Relaxed structures: TiRu3RhAl3

Films of TiRu3RhAl3 with (110) faces were cut to different thicknesses. Each has the bulk's composition, and bare surfaces. The in-plane lattice was held at the bulk's, and all atoms relaxed.

The (110) surface of TiRu3RhAl3 (P4mm), 4.2 Å film, relaxed in r2SCAN:
16
Lattice="11.9606 0 0 0 4.2635 0 0 0 15.1249" pbc="T T F"
Ru 1.487 0 6.508
Ru 10.455 0 6.517
Al 2.933 2.132 6.515
Ti 6.036 2.132 6.472
Al 9.014 2.132 6.493
Rh 4.484 0 6.609
Ru 7.458 0 6.597
Al 11.954 2.132 6.572
Rh 4.484 2.132 8.516
Ru 7.458 2.132 8.528
Al 2.933 0 8.61
Al 9.014 0 8.631
Al 11.954 0 8.553
Ru 1.487 2.132 8.617
Ru 10.455 2.132 8.608
Ti 6.036 0 8.653

The (110) surface of TiRu3RhAl3 (P4mm), 4.2 Å film, relaxed in PBEsol:
16
Lattice="11.9321 0 0 0 4.2479 0 0 0 15.1249" pbc="T T F"
Al 8.988 2.124 6.431
Ru 1.467 0 6.542
Al 2.93 2.124 6.466
Ti 6.027 2.124 6.467
Al 11.928 2.124 6.499
Rh 4.468 0 6.626
Ru 7.448 0 6.615
Ru 10.439 0 6.561
Rh 4.468 2.124 8.499
Ru 7.448 2.124 8.51
Al 11.928 0 8.626
Ru 1.467 2.124 8.583
Ru 10.439 2.124 8.564
Al 2.93 0 8.659
Ti 6.027 0 8.658
Al 8.988 0 8.694

The (110) surface of TiRu3RhAl3 (P4mm), 6.4 Å film, relaxed in r2SCAN:
24
Lattice="11.9606 0 0 0 4.2635 0 0 0 17.2499" pbc="T T F"
Ru 1.476 0 6.531
Ru 10.459 0 6.524
Al 2.929 2.132 6.494
Ti 6.043 2.132 6.468
Al 9.03 2.132 6.484
Rh 4.427 0 6.611
Ru 7.526 0 6.574
Al 11.952 2.132 6.571
Al 2.897 0 8.625
Ti 6.015 0 8.625
Al 9.039 0 8.625
Al 11.952 0 8.625
Ru 1.526 2.132 8.625
Rh 4.496 2.132 8.625
Ru 7.424 2.132 8.625
Ru 10.433 2.132 8.625
Rh 4.427 0 10.639
Ru 1.476 0 10.719
Ru 7.526 0 10.676
Ru 10.459 0 10.726
Al 11.952 2.132 10.679
Al 2.929 2.132 10.756
Ti 6.043 2.132 10.782
Al 9.03 2.132 10.766

The (110) surface of TiRu3RhAl3 (P4mm), 6.4 Å film, relaxed in PBEsol:
24
Lattice="11.9321 0 0 0 4.2479 0 0 0 17.2499" pbc="T T F"
Ru 1.47 0 6.549
Ru 10.433 0 6.546
Al 2.932 2.124 6.477
Ti 6.031 2.124 6.48
Al 8.999 2.124 6.462
Rh 4.421 0 6.619
Ru 7.503 0 6.585
Al 11.922 2.124 6.559
Al 2.907 0 8.625
Ti 6.002 0 8.625
Al 9.003 0 8.625
Al 11.923 0 8.625
Ru 1.524 2.124 8.625
Rh 4.488 2.124 8.625
Ru 7.408 2.124 8.625
Ru 10.404 2.124 8.625
Rh 4.421 0 10.63
Ru 1.47 0 10.7
Ru 7.503 0 10.665
Ru 10.433 0 10.704
Al 11.922 2.124 10.691
Al 2.932 2.124 10.773
Ti 6.031 2.124 10.77
Al 8.999 2.124 10.788

The (110) surface of TiRu3RhAl3 (P4mm), 8.5 Å film, relaxed in r2SCAN:
32
Lattice="11.9606 0 0 0 4.2635 0 0 0 19.3748" pbc="T T F"
Ti 6.035 2.132 6.439
Ru 1.471 0 6.514
Ru 10.459 0 6.505
Al 2.931 2.132 6.503
Al 9.035 2.132 6.503
Rh 4.433 0 6.613
Ru 7.524 0 6.563
Al 11.954 2.132 6.568
Al 2.897 0 8.627
Ti 6.028 0 8.577
Al 9.04 0 8.634
Al 11.955 0 8.626
Ru 1.511 2.132 8.642
Rh 4.473 2.132 8.627
Ru 7.448 2.132 8.617
Ru 10.452 2.132 8.643
Ru 1.511 0 10.733
Rh 4.473 0 10.747
Ru 10.452 0 10.732
Al 2.897 2.132 10.748
Al 9.04 2.132 10.74
Al 11.955 2.132 10.748
Ru 7.448 0 10.757
Ti 6.028 2.132 10.798
Al 11.954 0 12.807
Rh 4.433 2.132 12.762
Ru 7.524 2.132 12.812
Al 2.931 0 12.871
Ti 6.035 0 12.936
Al 9.035 0 12.872
Ru 1.471 2.132 12.861
Ru 10.459 2.132 12.869

The (110) surface of TiRu3RhAl3 (P4mm), 8.5 Å film, relaxed in PBEsol:
32
Lattice="11.9321 0 0 0 4.2479 0 0 0 19.3748" pbc="T T F"
Ti 6.024 2.124 6.446
Ru 10.434 0 6.542
Al 2.941 2.124 6.481
Al 8.996 2.124 6.476
Al 11.925 2.124 6.546
Ru 1.465 0 6.552
Rh 4.424 0 6.627
Ru 7.501 0 6.585
Al 2.912 0 8.643
Ti 6.011 0 8.585
Al 9.001 0 8.65
Al 11.926 0 8.649
Ru 1.508 2.124 8.637
Rh 4.468 2.124 8.625
Ru 7.428 2.124 8.618
Ru 10.424 2.124 8.637
Ru 1.508 0 10.738
Rh 4.468 0 10.75
Ru 10.424 0 10.738
Al 2.912 2.124 10.731
Al 9.001 2.124 10.725
Al 11.926 2.124 10.725
Ru 7.428 0 10.757
Ti 6.011 2.124 10.79
Rh 4.424 2.124 12.747
Al 11.925 0 12.829
Ru 1.465 2.124 12.823
Ru 7.501 2.124 12.79
Ru 10.434 2.124 12.833
Al 2.941 0 12.894
Ti 6.024 0 12.929
Al 8.996 0 12.898

The (110) surface of TiRu3RhAl3 (P4mm), 10.6 Å film, relaxed in r2SCAN:
40
Lattice="11.9606 0 0 0 4.2635 0 0 0 21.4997" pbc="T T F"
Ti 6.033 2.132 6.432
Ru 1.47 0 6.523
Ru 10.458 0 6.525
Al 2.924 2.132 6.497
Al 9.043 2.132 6.488
Rh 4.427 0 6.613
Ru 7.523 0 6.553
Al 11.949 2.132 6.565
Al 2.899 0 8.634
Ti 6.036 0 8.563
Al 9.035 0 8.647
Al 11.956 0 8.635
Ru 1.51 2.132 8.634
Rh 4.475 2.132 8.628
Ru 7.452 2.132 8.608
Ru 10.452 2.132 8.638
Ru 1.503 0 10.75
Rh 4.451 0 10.75
Ru 7.472 0 10.75
Ru 10.469 0 10.75
Al 0 2.132 10.75
Al 2.905 2.132 10.75
Ti 6.035 2.132 10.75
Al 9.035 2.132 10.75
Al 2.899 0 12.865
Ti 6.036 0 12.937
Al 9.035 0 12.853
Al 11.956 0 12.865
Ru 1.51 2.132 12.866
Rh 4.475 2.132 12.872
Ru 7.452 2.132 12.891
Ru 10.452 2.132 12.862
Rh 4.427 0 14.886
Ru 7.523 0 14.947
Al 11.949 2.132 14.935
Ru 1.47 0 14.977
Ru 10.458 0 14.975
Al 2.924 2.132 15.002
Al 9.043 2.132 15.011
Ti 6.033 2.132 15.068

The (110) surface of TiRu3RhAl3 (P4mm), 10.6 Å film, relaxed in PBEsol:
40
Lattice="11.9321 0 0 0 4.2479 0 0 0 21.4997" pbc="T T F"
Ti 6.021 2.124 6.445
Al 2.932 2.124 6.48
Al 9.005 2.124 6.464
Al 11.922 2.124 6.548
Ru 1.465 0 6.557
Rh 4.419 0 6.633
Ru 7.5 0 6.578
Ru 10.432 0 6.556
Al 2.91 0 8.647
Ti 6.021 0 8.572
Ru 1.508 2.124 8.639
Rh 4.469 2.124 8.633
Ru 7.432 2.124 8.616
Ru 10.424 2.124 8.638
Al 9 0 8.658
Al 11.926 0 8.654
Ru 1.498 0 10.75
Rh 4.446 0 10.75
Ru 7.45 0 10.75
Ru 10.439 0 10.75
Al 2.913 2.124 10.75
Ti 6.02 2.124 10.75
Al 9.003 2.124 10.75
Al 11.93 2.124 10.75
Al 9 0 12.842
Al 11.926 0 12.846
Al 2.91 0 12.852
Ti 6.021 0 12.928
Ru 1.508 2.124 12.861
Rh 4.469 2.124 12.866
Ru 7.432 2.124 12.883
Ru 10.424 2.124 12.862
Ru 1.465 0 14.943
Rh 4.419 0 14.867
Ru 7.5 0 14.922
Ru 10.432 0 14.944
Al 2.932 2.124 15.019
Al 9.005 2.124 15.036
Al 11.922 2.124 14.951
Ti 6.021 2.124 15.055
